Relaxed structures: AgSnTlS3

Biaxial strain was applied to AgSnTlS3 in the (001) plane. Positive strain is tensile. Indices refer to the conventional cell of the ordered crystal (Cmcm). The atoms and the rest of the lattice relaxed, so that the only stress is the imposed one.

AgSnTlS3 (Cmcm), unstable to distortion according to a learned potential, relaxed in r2SCAN (VASP):
{"group": "Cmcm", "cell": {"a": 3.862, "b": 14.127, "c": 10.568}, "sites": [["Ag", "4c", 0, 0.3429, 0.75], ["S", "4c", 0, 0.0538, 0.75], ["S", "8f", 0, 0.3696, 0.5235], ["Sn", "4c", 0, 0.3221, 0.25], ["Tl", "4a", 0, 0, 0]]}

AgSnTlS3 (Cmcm), unstable to distortion according to a learned potential, relaxed in PBEsol (GPAW):
{"group": "Cmcm", "cell": {"a": 3.844, "b": 13.371, "c": 10.522}, "sites": [["Ag", "4c", 0, 0.3468, 0.75], ["S", "4c", 0, 0.0475, 0.75], ["S", "8f", 0, 0.363, 0.5218], ["Sn", "4c", 0, 0.3184, 0.25], ["Tl", "4a", 0, 0, 0]]}

AgSnTlS3 (Cmcm), unstable to distortion according to a learned potential, relaxed in MS-B86bl (VASP):
{"group": "Cmcm", "cell": {"a": 3.897, "b": 14.587, "c": 10.492}, "sites": [["Ag", "4c", 0, 0.3385, 0.75], ["S", "4c", 0, 0.0601, 0.75], ["S", "8f", 0, 0.3732, 0.5255], ["Sn", "4c", 0, 0.3197, 0.25], ["Tl", "4a", 0, 0, 0]]}

AgSnTlS3 (Cmcm), -1.6% biaxial strain in the (001) plane, relaxed in r2SCAN (VASP):
{"group": "Cmcm", "cell": {"a": 3.8, "b": 13.907, "c": 10.664}, "sites": [["Ag", "4c", 0, 0.3446, 0.75], ["S", "4c", 0, 0.0499, 0.75], ["S", "8f", 0, 0.367, 0.523], ["Sn", "4c", 0, 0.3227, 0.25], ["Tl", "4a", 0, 0, 0]]}

AgSnTlS3 (Cmcm), -1.6% biaxial strain in the (001) plane, relaxed in PBEsol (GPAW):
{"group": "Cmcm", "cell": {"a": 3.782, "b": 13.16, "c": 10.612}, "sites": [["Ag", "4c", 0, 0.3495, 0.75], ["S", "4c", 0, 0.0423, 0.75], ["S", "8f", 0, 0.3599, 0.521], ["Sn", "4c", 0, 0.3195, 0.25], ["Tl", "4a", 0, 0, 0]]}

AgSnTlS3 (Cmcm), -0.8% biaxial strain in the (001) plane, relaxed in r2SCAN (VASP):
{"group": "Cmcm", "cell": {"a": 3.831, "b": 14.02, "c": 10.616}, "sites": [["Ag", "4c", 0, 0.3437, 0.75], ["S", "4c", 0, 0.0519, 0.75], ["S", "8f", 0, 0.3684, 0.5233], ["Sn", "4c", 0, 0.3223, 0.25], ["Tl", "4a", 0, 0, 0]]}

AgSnTlS3 (Cmcm), -0.8% biaxial strain in the (001) plane, relaxed in PBEsol (GPAW):
{"group": "Cmcm", "cell": {"a": 3.813, "b": 13.267, "c": 10.567}, "sites": [["Ag", "4c", 0, 0.3481, 0.75], ["S", "4c", 0, 0.045, 0.75], ["S", "8f", 0, 0.3615, 0.5214], ["Sn", "4c", 0, 0.3189, 0.25], ["Tl", "4a", 0, 0, 0]]}

AgSnTlS3 (Cmcm), +0.8% biaxial strain in the (001) plane, relaxed in r2SCAN (VASP):
{"group": "Cmcm", "cell": {"a": 3.893, "b": 14.246, "c": 10.519}, "sites": [["Ag", "4c", 0, 0.3421, 0.75], ["S", "4c", 0, 0.0556, 0.75], ["S", "8f", 0, 0.371, 0.5237], ["Sn", "4c", 0, 0.3219, 0.25], ["Tl", "4a", 0, 0, 0]]}

AgSnTlS3 (Cmcm), +0.8% biaxial strain in the (001) plane, relaxed in PBEsol (GPAW):
{"group": "Cmcm", "cell": {"a": 3.874, "b": 13.481, "c": 10.474}, "sites": [["Ag", "4c", 0, 0.3453, 0.75], ["S", "4c", 0, 0.0501, 0.75], ["S", "8f", 0, 0.3645, 0.5221], ["Sn", "4c", 0, 0.3179, 0.25], ["Tl", "4a", 0, 0, 0]]}

AgSnTlS3 (Cmcm), +1.6% biaxial strain in the (001) plane, relaxed in r2SCAN (VASP):
{"group": "Cmcm", "cell": {"a": 3.923, "b": 14.359, "c": 10.47}, "sites": [["Ag", "4c", 0, 0.3413, 0.75], ["S", "4c", 0, 0.0573, 0.75], ["S", "8f", 0, 0.3722, 0.5238], ["Sn", "4c", 0, 0.3218, 0.25], ["Tl", "4a", 0, 0, 0]]}

AgSnTlS3 (Cmcm), +1.6% biaxial strain in the (001) plane, relaxed in PBEsol (GPAW):
{"group": "Cmcm", "cell": {"a": 3.905, "b": 13.588, "c": 10.425}, "sites": [["Ag", "4c", 0, 0.344, 0.75], ["S", "4c", 0, 0.0524, 0.75], ["S", "8f", 0, 0.3659, 0.5223], ["Sn", "4c", 0, 0.3174, 0.25], ["Tl", "4a", 0, 0, 0]]}

AgSnTlS3 (Cmcm), +1.6% biaxial strain in the (001) plane, relaxed in MS-B86bl (VASP):
{"group": "Cmcm", "cell": {"a": 3.96, "b": 14.825, "c": 10.391}, "sites": [["Ag", "4c", 0, 0.3378, 0.75], ["S", "4c", 0, 0.0628, 0.75], ["S", "8f", 0, 0.3755, 0.5254], ["Sn", "4c", 0, 0.3198, 0.25], ["Tl", "4a", 0, 0, 0]]}

AgSnTlS3 (Cmcm), +1.6% biaxial strain in the (001) plane, other dimensions held, relaxed in r2SCAN (VASP):
{"group": "Cmcm", "cell": {"a": 3.923, "b": 14.359, "c": 10.568}, "sites": [["Ag", "4c", 0, 0.3428, 0.75], ["S", "4c", 0, 0.057, 0.75], ["S", "8f", 0, 0.3724, 0.5246], ["Sn", "4c", 0, 0.3224, 0.25], ["Tl", "4a", 0, 0, 0]]}

AgSnTlS3 (Cmcm), +1.6% biaxial strain in the (001) plane, other dimensions held, relaxed in PBEsol (GPAW):
{"group": "Cmcm", "cell": {"a": 3.905, "b": 13.588, "c": 10.523}, "sites": [["Ag", "4c", 0, 0.3448, 0.75], ["S", "4c", 0, 0.0519, 0.75], ["S", "8f", 0, 0.3661, 0.5232], ["Sn", "4c", 0, 0.3181, 0.25], ["Tl", "4a", 0, 0, 0]]}
